Relaxed structures: BeZnSeTe

Biaxial strain was applied to BeZnSeTe in the (0001) plane. Positive strain is tensile. Indices refer to the conventional cell of the ordered crystal (P3m1). The atoms and the rest of the lattice relaxed, so that the only stress is the imposed one.

BeZnSeTe (P3m1), relaxed in PBEsol (VASP):
{"group": "P3m1", "cell": {"a": 3.966, "c": 6.526}, "sites": [["Be", "1a", 0, 0, 0.516], ["Se", "1a", 0, 0, 0.8568], ["Te", "1c", "2/3", "1/3", 0.3889], ["Zn", "1c", "2/3", "1/3", 0.9883]]}

BeZnSeTe (P3m1), relaxed in LDA (GPAW):
{"group": "P3m1", "cell": {"a": 3.915, "c": 6.447}, "sites": [["Be", "1a", 0, 0, 0.5157], ["Se", "1a", 0, 0, 0.8578], ["Te", "1c", "2/3", "1/3", 0.3879], ["Zn", "1c", "2/3", "1/3", 0.9887]]}

BeZnSeTe (P3m1), -1.5% biaxial strain in the (0001) plane, relaxed in PBEsol (VASP):
{"group": "P3m1", "cell": {"a": 3.906, "c": 6.571}, "sites": [["Be", "1a", 0, 0, 0.5171], ["Se", "1a", 0, 0, 0.8549], ["Te", "1c", "2/3", "1/3", 0.3875], ["Zn", "1c", "2/3", "1/3", 0.9906]]}

BeZnSeTe (P3m1), -1.5% biaxial strain in the (0001) plane, relaxed in LDA (GPAW):
{"group": "P3m1", "cell": {"a": 3.856, "c": 6.491}, "sites": [["Be", "1a", 0, 0, 0.5168], ["Se", "1a", 0, 0, 0.8558], ["Te", "1c", "2/3", "1/3", 0.3864], ["Zn", "1c", "2/3", "1/3", 0.991]]}

BeZnSeTe (P3m1), -0.75% biaxial strain in the (0001) plane, relaxed in PBEsol (VASP):
{"group": "P3m1", "cell": {"a": 3.936, "c": 6.548}, "sites": [["Be", "1a", 0, 0, 0.5165], ["Se", "1a", 0, 0, 0.8559], ["Te", "1c", "2/3", "1/3", 0.3882], ["Zn", "1c", "2/3", "1/3", 0.9895]]}

BeZnSeTe (P3m1), -0.75% biaxial strain in the (0001) plane, relaxed in LDA (GPAW):
{"group": "P3m1", "cell": {"a": 3.886, "c": 6.469}, "sites": [["Be", "1a", 0, 0, 0.5162], ["Se", "1a", 0, 0, 0.8568], ["Te", "1c", "2/3", "1/3", 0.3872], ["Zn", "1c", "2/3", "1/3", 0.9898]]}

BeZnSeTe (P3m1), +0.75% biaxial strain in the (0001) plane, relaxed in PBEsol (VASP):
{"group": "P3m1", "cell": {"a": 3.996, "c": 6.505}, "sites": [["Be", "1a", 0, 0, 0.5155], ["Se", "1a", 0, 0, 0.8577], ["Te", "1c", "2/3", "1/3", 0.3895], ["Zn", "1c", "2/3", "1/3", 0.9872]]}

BeZnSeTe (P3m1), +0.75% biaxial strain in the (0001) plane, relaxed in LDA (GPAW):
{"group": "P3m1", "cell": {"a": 3.944, "c": 6.425}, "sites": [["Be", "1a", 0, 0, 0.5151], ["Se", "1a", 0, 0, 0.8588], ["Te", "1c", "2/3", "1/3", 0.3886], ["Zn", "1c", "2/3", "1/3", 0.9875]]}

BeZnSeTe (P3m1), +1.5% biaxial strain in the (0001) plane, relaxed in PBEsol (VASP):
{"group": "P3m1", "cell": {"a": 4.025, "c": 6.484}, "sites": [["Be", "1a", 0, 0, 0.515], ["Se", "1a", 0, 0, 0.8586], ["Te", "1c", "2/3", "1/3", 0.3902], ["Zn", "1c", "2/3", "1/3", 0.9861]]}

BeZnSeTe (P3m1), +1.5% biaxial strain in the (0001) plane, relaxed in LDA (GPAW):
{"group": "P3m1", "cell": {"a": 3.974, "c": 6.404}, "sites": [["Be", "1a", 0, 0, 0.5146], ["Se", "1a", 0, 0, 0.8597], ["Te", "1c", "2/3", "1/3", 0.3892], ["Zn", "1c", "2/3", "1/3", 0.9865]]}

BeZnSeTe (P3m1), +1.5% biaxial strain in the (0001) plane, other dimensions held, relaxed in PBEsol (VASP):
{"group": "P3m1", "cell": {"a": 4.025, "c": 6.526}, "sites": [["Be", "1a", 0, 0, 0.5155], ["Se", "1a", 0, 0, 0.8581], ["Te", "1c", "2/3", "1/3", 0.3897], ["Zn", "1c", "2/3", "1/3", 0.9867]]}

BeZnSeTe (P3m1), +1.5% biaxial strain in the (0001) plane, other dimensions held, relaxed in LDA (GPAW):
{"group": "P3m1", "cell": {"a": 3.974, "c": 6.447}, "sites": [["Be", "1a", 0, 0, 0.5151], ["Se", "1a", 0, 0, 0.8591], ["Te", "1c", "2/3", "1/3", 0.3888], ["Zn", "1c", "2/3", "1/3", 0.987]]}
